Relaxed structures: Sr2Cr3As2O2

Hydrostatic pressure was applied to Sr2Cr3As2O2. The atoms and the lattice relaxed at each pressure.

Sr2Cr3As2O2 (I-4m2), spin-polarized, relaxed in mBEEF (VASP):
{"group": "I-4m2", "cell": {"a": 4.059, "c": 18.804}, "sites": [["As", "4e", 0, 0, 0.17], ["Cr", "2a", 0, 0, 0], ["Cr", "2c", 0, 0.5, 0.25], ["Cr", "2d", 0, 0.5, 0.75], ["O", "4f", 0, 0.5, 0.0004], ["Sr", "4e", 0, 0, 0.411]]}

Sr2Cr3As2O2 (I-4m2), spin-polarized, relaxed in r2SCAN+rVV10 (our DFT code):
{"group": "I-4m2", "cell": {"a": 4.043, "c": 18.333}, "sites": [["As", "4e", 0, 0, 0.1666], ["Cr", "2a", 0, 0, 0], ["Cr", "2c", 0, 0.5, 0.25], ["Cr", "2d", 0, 0.5, 0.75], ["O", "4f", 0, 0.5, 0.0004], ["Sr", "4e", 0, 0, 0.4108]]}

Sr2Cr3As2O2 (I-4m2), spin-polarized, relaxed in HISS (our DFT code):
{"group": "I-4m2", "cell": {"a": 4.07, "c": 19.078}, "sites": [["As", "4e", 0, 0, 0.1672], ["Cr", "2a", 0, 0, 0], ["Cr", "2c", 0, 0.5, 0.25], ["Cr", "2d", 0, 0.5, 0.75], ["O", "4f", 0, 0.5, 0.0003], ["Sr", "4e", 0, 0, 0.4144]]}

Sr2Cr3As2O2 (I-4m2), at 4 GPa, spin-polarized, relaxed in r2SCAN (our DFT code):
{"group": "I-4m2", "cell": {"a": 4.02, "c": 17.94}, "sites": [["As", "4e", 0, 0, 0.1654], ["Cr", "2a", 0, 0, 0], ["Cr", "2c", 0, 0.5, 0.25], ["Cr", "2d", 0, 0.5, 0.75], ["O", "4f", 0, 0.5, 0.0006], ["Sr", "4e", 0, 0, 0.4099]]}

Sr2Cr3As2O2 (I-4m2), at 4 GPa, spin-polarized, relaxed in PBEsol (our DFT code):
{"group": "I-4m2", "cell": {"a": 3.937, "c": 17.725}, "sites": [["As", "4e", 0, 0, 0.168], ["Cr", "2a", 0, 0, 0], ["Cr", "2c", 0, 0.5, 0.25], ["Cr", "2d", 0, 0.5, 0.75], ["O", "4f", 0, 0.5, 0.0005], ["Sr", "4e", 0, 0, 0.409]]}

Sr2Cr3As2O2 (I-4m2), at 4 GPa, spin-polarized, relaxed in mBEEF (VASP):
{"group": "I-4m2", "cell": {"a": 4.025, "c": 18.08}, "sites": [["As", "4e", 0, 0, 0.1675], ["Cr", "2a", 0, 0, 0], ["Cr", "2c", 0, 0.5, 0.25], ["Cr", "2d", 0, 0.5, 0.75], ["O", "4f", 0, 0.5, 0.0006], ["Sr", "4e", 0, 0, 0.4094]]}

Sr2Cr3As2O2 (I-4m2), at 4 GPa, spin-polarized, relaxed in r2SCAN+rVV10 (our DFT code):
{"group": "I-4m2", "cell": {"a": 4.01, "c": 17.792}, "sites": [["As", "4e", 0, 0, 0.1649], ["Cr", "2a", 0, 0, 0], ["Cr", "2c", 0, 0.5, 0.25], ["Cr", "2d", 0, 0.5, 0.75], ["O", "4f", 0, 0.5, 0.0005], ["Sr", "4e", 0, 0, 0.4097]]}

Sr2Cr3As2O2 (I-4m2), at 4 GPa, spin-polarized, relaxed in HSE06 (our DFT code):
{"group": "I-4m2", "cell": {"a": 4.033, "c": 17.926}, "sites": [["As", "4e", 0, 0, 0.1629], ["Cr", "2a", 0, 0, 0], ["Cr", "2c", 0, 0.5, 0.25], ["Cr", "2d", 0, 0.5, 0.75], ["O", "4f", 0, 0.5, 0.0005], ["Sr", "4e", 0, 0, 0.4101]]}

Sr2Cr3As2O2 (I-4m2), at 4 GPa, spin-polarized, relaxed in HISS (our DFT code):
{"group": "I-4m2", "cell": {"a": 4.04, "c": 17.916}, "sites": [["As", "4e", 0, 0, 0.3384], ["Cr", "2b", 0, 0, 0.5], ["Cr", "2c", 0, 0.5, 0.25], ["Cr", "2d", 0, 0.5, 0.75], ["O", "4f", 0, 0.5, 0.5005], ["Sr", "4e", 0, 0, 0.0894]]}

Sr2Cr3As2O2 (I-4m2), at 8 GPa, spin-polarized, relaxed in r2SCAN (our DFT code):
{"group": "I-4m2", "cell": {"a": 3.989, "c": 17.544}, "sites": [["As", "4e", 0, 0, 0.1643], ["Cr", "2a", 0, 0, 0], ["Cr", "2c", 0, 0.5, 0.25], ["Cr", "2d", 0, 0.5, 0.75], ["O", "4f", 0, 0.5, 0.0006], ["Sr", "4e", 0, 0, 0.4091]]}

Sr2Cr3As2O2 (I-4m2), at 8 GPa, spin-polarized, relaxed in PBEsol (our DFT code):
{"group": "I-4m2", "cell": {"a": 3.91, "c": 17.329}, "sites": [["As", "4e", 0, 0, 0.3333], ["Cr", "2b", 0, 0, 0.5], ["Cr", "2c", 0, 0.5, 0.25], ["Cr", "2d", 0, 0.5, 0.75], ["O", "4f", 0, 0.5, 0.5005], ["Sr", "4e", 0, 0, 0.0917]]}

Sr2Cr3As2O2 (I-4m2), at 8 GPa, spin-polarized, relaxed in mBEEF (VASP):
{"group": "I-4m2", "cell": {"a": 3.994, "c": 17.619}, "sites": [["As", "4e", 0, 0, 0.1661], ["Cr", "2a", 0, 0, 0], ["Cr", "2c", 0, 0.5, 0.25], ["Cr", "2d", 0, 0.5, 0.75], ["O", "4f", 0, 0.5, 0.0007], ["Sr", "4e", 0, 0, 0.4085]]}

Sr2Cr3As2O2 (I-4m2), at 8 GPa, spin-polarized, relaxed in r2SCAN+rVV10 (our DFT code):
{"group": "I-4m2", "cell": {"a": 3.978, "c": 17.429}, "sites": [["As", "4e", 0, 0, 0.3361], ["Cr", "2b", 0, 0, 0.5], ["Cr", "2c", 0, 0.5, 0.25], ["Cr", "2d", 0, 0.5, 0.75], ["O", "4f", 0, 0.5, 0.5005], ["Sr", "4e", 0, 0, 0.091]]}

Sr2Cr3As2O2 (I-4m2), at 8 GPa, spin-polarized, relaxed in HSE06 (our DFT code):
{"group": "I-4m2", "cell": {"a": 3.999, "c": 17.519}, "sites": [["As", "4e", 0, 0, 0.1616], ["Cr", "2a", 0, 0, 0], ["Cr", "2c", 0, 0.5, 0.25], ["Cr", "2d", 0, 0.5, 0.75], ["O", "4f", 0, 0.5, 0.0003], ["Sr", "4e", 0, 0, 0.4092]]}

Sr2Cr3As2O2 (I-4m2), at 8 GPa, spin-polarized, relaxed in HISS (our DFT code):
{"group": "I-4m2", "cell": {"a": 4.005, "c": 17.504}, "sites": [["As", "4e", 0, 0, 0.1602], ["Cr", "2a", 0, 0, 0], ["Cr", "2c", 0, 0.5, 0.25], ["Cr", "2d", 0, 0.5, 0.75], ["O", "4f", 0, 0.5, 0.0005], ["Sr", "4e", 0, 0, 0.4095]]}

Sr2Cr3As2O2 (I-4m2), at 12 GPa, spin-polarized, relaxed in r2SCAN (our DFT code):
{"group": "I-4m2", "cell": {"a": 3.96, "c": 17.24}, "sites": [["As", "4e", 0, 0, 0.3365], ["Cr", "2b", 0, 0, 0.5], ["Cr", "2c", 0, 0.5, 0.25], ["Cr", "2d", 0, 0.5, 0.75], ["O", "4f", 0, 0.5, 0.5006], ["Sr", "4e", 0, 0, 0.0914]]}

Sr2Cr3As2O2 (I-4m2), at 12 GPa, spin-polarized, relaxed in PBEsol (our DFT code):
{"group": "I-4m2", "cell": {"a": 3.884, "c": 17.031}, "sites": [["As", "4e", 0, 0, 0.1658], ["Cr", "2a", 0, 0, 0], ["Cr", "2c", 0, 0.5, 0.25], ["Cr", "2d", 0, 0.5, 0.75], ["O", "4f", 0, 0.5, 0.0005], ["Sr", "4e", 0, 0, 0.4078]]}

Sr2Cr3As2O2 (I-4m2), at 12 GPa, spin-polarized, relaxed in mBEEF (VASP):
{"group": "I-4m2", "cell": {"a": 3.965, "c": 17.279}, "sites": [["As", "4e", 0, 0, 0.3349], ["Cr", "2b", 0, 0, 0.5], ["Cr", "2c", 0, 0.5, 0.25], ["Cr", "2d", 0, 0.5, 0.75], ["O", "4f", 0, 0.5, 0.5006], ["Sr", "4e", 0, 0, 0.0921]]}

Sr2Cr3As2O2 (I-4m2), at 12 GPa, spin-polarized, relaxed in r2SCAN+rVV10 (our DFT code):
{"group": "I-4m2", "cell": {"a": 3.95, "c": 17.144}, "sites": [["As", "4e", 0, 0, 0.3369], ["Cr", "2b", 0, 0, 0.5], ["Cr", "2c", 0, 0.5, 0.25], ["Cr", "2d", 0, 0.5, 0.75], ["O", "4f", 0, 0.5, 0.5005], ["Sr", "4e", 0, 0, 0.0915]]}

Sr2Cr3As2O2 (I-4m2), at 12 GPa, spin-polarized, relaxed in HSE06 (our DFT code):
{"group": "I-4m2", "cell": {"a": 3.967, "c": 17.236}, "sites": [["As", "4e", 0, 0, 0.1608], ["Cr", "2a", 0, 0, 0], ["Cr", "2c", 0, 0.5, 0.25], ["Cr", "2d", 0, 0.5, 0.75], ["O", "4f", 0, 0.5, 0.0004], ["Sr", "4e", 0, 0, 0.4087]]}

Sr2Cr3As2O2 (I-4m2), at 12 GPa, spin-polarized, relaxed in HISS (our DFT code):
{"group": "I-4m2", "cell": {"a": 3.974, "c": 17.243}, "sites": [["As", "4e", 0, 0, 0.1597], ["Cr", "2a", 0, 0, 0], ["Cr", "2c", 0, 0.5, 0.25], ["Cr", "2d", 0, 0.5, 0.75], ["O", "4f", 0, 0.5, 0.0005], ["Sr", "4e", 0, 0, 0.409]]}
